Relaxed structures: TiAl3N4

Films of TiAl3N4 with (100) faces were cut to different thicknesses. Each has the bulk's composition, and bare surfaces. The in-plane lattice was held at the bulk's, and all atoms relaxed.

TiAl3N4 (I4/mmm), relaxed in r2SCAN:
{"group": "I4/mmm", "cell": {"a": 4.106, "c": 8.228}, "sites": [["Al", "2b", 0, 0, 0.5], ["Al", "4d", 0, 0.5, 0.25], ["N", "4c", 0, 0.5, 0], ["N", "4e", 0, 0, 0.2599], ["Ti", "2a", 0, 0, 0]]}

TiAl3N4 (I4/mmm), relaxed in PBEsol:
{"group": "I4/mmm", "cell": {"a": 4.101, "c": 8.222}, "sites": [["Al", "2b", 0, 0, 0.5], ["Al", "4d", 0, 0.5, 0.25], ["N", "4c", 0, 0.5, 0], ["N", "4e", 0, 0, 0.2592], ["Ti", "2a", 0, 0, 0]]}

The (100) surface of TiAl3N4 (I4/mmm), 4.1 Å film, relaxed in r2SCAN:
16
Lattice="8.228 0 0 0 4.1061 0 0 0 15.0509" pbc="T T F"
N 4.114 0 6.394
Ti 4.114 2.053 6.414
N 0 0 6.506
N 1.974 2.053 6.493
N 6.254 2.053 6.493
Al 2.012 0 6.564
Al 6.216 0 6.564
Al 0 2.053 6.636
Al 4.114 0 8.415
Al 2.102 2.053 8.487
N 4.114 2.053 8.545
Al 6.126 2.053 8.487
Ti 0 0 8.636
N 2.14 0 8.558
N 6.088 0 8.558
N 0 2.053 8.657

The (100) surface of TiAl3N4 (I4/mmm), 4.1 Å film, relaxed in PBEsol:
16
Lattice="8.2218 0 0 0 4.1014 0 0 0 15.0509" pbc="T T F"
N 4.111 0 6.401
Ti 4.111 2.051 6.443
N 0 0 6.514
N 1.975 2.051 6.481
N 6.247 2.051 6.481
Al 2.025 0 6.564
Al 6.197 0 6.564
Al 0 2.051 6.626
Al 4.111 0 8.425
Al 2.086 2.051 8.487
N 4.111 2.051 8.537
Al 6.136 2.051 8.487
Ti 0 0 8.608
N 2.136 0 8.57
N 6.085 0 8.57
N 0 2.051 8.65

The (100) surface of TiAl3N4 (I4/mmm), 6.2 Å film, relaxed in r2SCAN:
24
Lattice="8.228 0 0 0 4.1061 0 0 0 17.1018" pbc="T T F"
N 0 0 6.407
N 4.114 0 6.457
Al 0 2.053 6.55
N 1.977 2.053 6.513
Ti 4.114 2.053 6.534
N 6.251 2.053 6.513
Al 2.027 0 6.564
Al 6.201 0 6.564
Ti 0 0 8.551
N 2.136 0 8.551
Al 4.114 0 8.551
N 6.092 0 8.551
N 0 2.053 8.551
Al 2.048 2.053 8.551
N 4.114 2.053 8.551
Al 6.18 2.053 8.551
Al 2.027 0 10.538
Al 6.201 0 10.538
N 4.114 0 10.645
Al 0 2.053 10.552
N 1.977 2.053 10.589
Ti 4.114 2.053 10.568
N 6.251 2.053 10.589
N 0 0 10.695

The (100) surface of TiAl3N4 (I4/mmm), 6.2 Å film, relaxed in PBEsol:
24
Lattice="8.2218 0 0 0 4.1014 0 0 0 17.1018" pbc="T T F"
N 0 0 6.4
N 4.111 0 6.459
Al 0 2.051 6.546
N 1.985 2.051 6.507
Ti 4.111 2.051 6.55
N 6.236 2.051 6.507
Al 2.03 0 6.56
Al 6.191 0 6.56
Ti 0 0 8.551
N 2.128 0 8.551
Al 4.111 0 8.551
N 6.094 0 8.551
N 0 2.051 8.551
Al 2.04 2.051 8.551
N 4.111 2.051 8.551
Al 6.182 2.051 8.551
Al 2.03 0 10.541
Al 6.191 0 10.541
N 4.111 0 10.643
Al 0 2.051 10.556
N 1.985 2.051 10.595
Ti 4.111 2.051 10.552
N 6.236 2.051 10.595
N 0 0 10.702

The (100) surface of TiAl3N4 (I4/mmm), 8.2 Å film, relaxed in r2SCAN:
32
Lattice="8.228 0 0 0 4.1061 0 0 0 19.1526" pbc="T T F"
N 0 0 6.427
N 4.114 0 6.436
N 1.974 2.053 6.517
Ti 4.114 2.053 6.504
N 6.254 2.053 6.517
Al 2.01 0 6.574
Al 6.218 0 6.574
Al 0 2.053 6.569
Al 4.114 0 8.52
Al 2.046 2.053 8.546
N 4.114 2.053 8.497
Al 6.182 2.053 8.546
Ti 0 0 8.609
N 2.138 0 8.563
N 6.09 0 8.563
N 0 2.053 8.577
Ti 4.114 2.053 10.543
Al 2.068 0 10.606
N 4.114 0 10.575
Al 6.16 0 10.606
Al 0 2.053 10.633
N 1.976 2.053 10.59
N 6.252 2.053 10.59
N 0 0 10.656
Ti 0 0 12.649
N 2.14 0 12.635
Al 4.114 0 12.583
N 6.088 0 12.635
Al 2.104 2.053 12.578
Al 6.124 2.053 12.578
N 0 2.053 12.717
N 4.114 2.053 12.725

The (100) surface of TiAl3N4 (I4/mmm), 8.2 Å film, relaxed in PBEsol:
32
Lattice="8.2218 0 0 0 4.1014 0 0 0 19.1526" pbc="T T F"
N 0 0 6.425
N 4.111 0 6.44
N 1.982 2.051 6.511
Ti 4.111 2.051 6.523
N 6.24 2.051 6.511
Al 2.018 0 6.571
Al 6.204 0 6.571
Al 0 2.051 6.567
Al 4.111 0 8.525
Al 2.042 2.051 8.547
N 4.111 2.051 8.502
Al 6.18 2.051 8.547
Ti 0 0 8.605
N 2.131 0 8.564
N 6.09 0 8.564
N 0 2.051 8.575
Ti 4.111 2.051 10.548
Al 2.069 0 10.605
N 4.111 0 10.578
Al 6.153 0 10.605
Al 0 2.051 10.628
N 1.979 2.051 10.589
N 6.242 2.051 10.589
N 0 0 10.651
Ti 0 0 12.63
N 2.129 0 12.642
Al 4.111 0 12.586
N 6.093 0 12.642
Al 2.093 2.051 12.581
Al 6.129 2.051 12.581
N 0 2.051 12.713
N 4.111 2.051 12.727

The (100) surface of TiAl3N4 (I4/mmm), 10.3 Å film, relaxed in r2SCAN:
40
Lattice="8.228 0 0 0 4.1061 0 0 0 21.2035" pbc="T T F"
N 0 0 6.409
N 4.114 0 6.449
N 1.981 2.053 6.517
Ti 4.114 2.053 6.508
N 6.247 2.053 6.517
Al 2.016 0 6.572
Al 6.212 0 6.572
Al 0 2.053 6.562
Al 4.114 0 8.534
N 4.114 2.053 8.515
Ti 0 0 8.589
N 2.139 0 8.565
N 6.089 0 8.565
N 0 2.053 8.56
Al 2.055 2.053 8.555
Al 6.173 2.053 8.555
N 0 0 10.602
Al 2.07 0 10.602
N 4.114 0 10.602
Al 6.158 0 10.602
Al 0 2.053 10.602
N 1.974 2.053 10.602
Ti 4.114 2.053 10.602
N 6.254 2.053 10.602
Ti 0 0 12.615
N 2.139 0 12.639
N 6.089 0 12.639
N 0 2.053 12.644
Al 2.055 2.053 12.649
Al 6.173 2.053 12.649
Al 4.114 0 12.669
N 4.114 2.053 12.688
Al 2.016 0 14.631
Al 6.212 0 14.631
Al 0 2.053 14.642
N 1.981 2.053 14.687
Ti 4.114 2.053 14.696
N 6.247 2.053 14.687
N 0 0 14.794
N 4.114 0 14.754

The (100) surface of TiAl3N4 (I4/mmm), 10.3 Å film, relaxed in PBEsol:
40
Lattice="8.2218 0 0 0 4.1014 0 0 0 21.2035" pbc="T T F"
N 0 0 6.409
N 4.111 0 6.456
N 1.987 2.051 6.513
Ti 4.111 2.051 6.533
N 6.234 2.051 6.513
Al 2.021 0 6.572
Al 6.201 0 6.572
Al 0 2.051 6.56
Al 4.111 0 8.543
N 4.111 2.051 8.52
Ti 0 0 8.589
N 2.133 0 8.567
N 6.089 0 8.567
N 0 2.051 8.559
Al 2.048 2.051 8.558
Al 6.174 2.051 8.558
N 0 0 10.602
Al 2.065 0 10.602
N 4.111 0 10.602
Al 6.156 0 10.602
Al 0 2.051 10.602
N 1.975 2.051 10.602
Ti 4.111 2.051 10.602
N 6.246 2.051 10.602
Ti 0 0 12.614
N 2.133 0 12.636
N 6.089 0 12.636
N 0 2.051 12.645
Al 2.048 2.051 12.646
Al 6.174 2.051 12.646
Al 4.111 0 12.66
N 4.111 2.051 12.684
Al 2.021 0 14.631
Al 6.201 0 14.631
Al 0 2.051 14.644
N 4.111 0 14.748
N 1.987 2.051 14.691
Ti 4.111 2.051 14.671
N 6.234 2.051 14.691
N 0 0 14.794
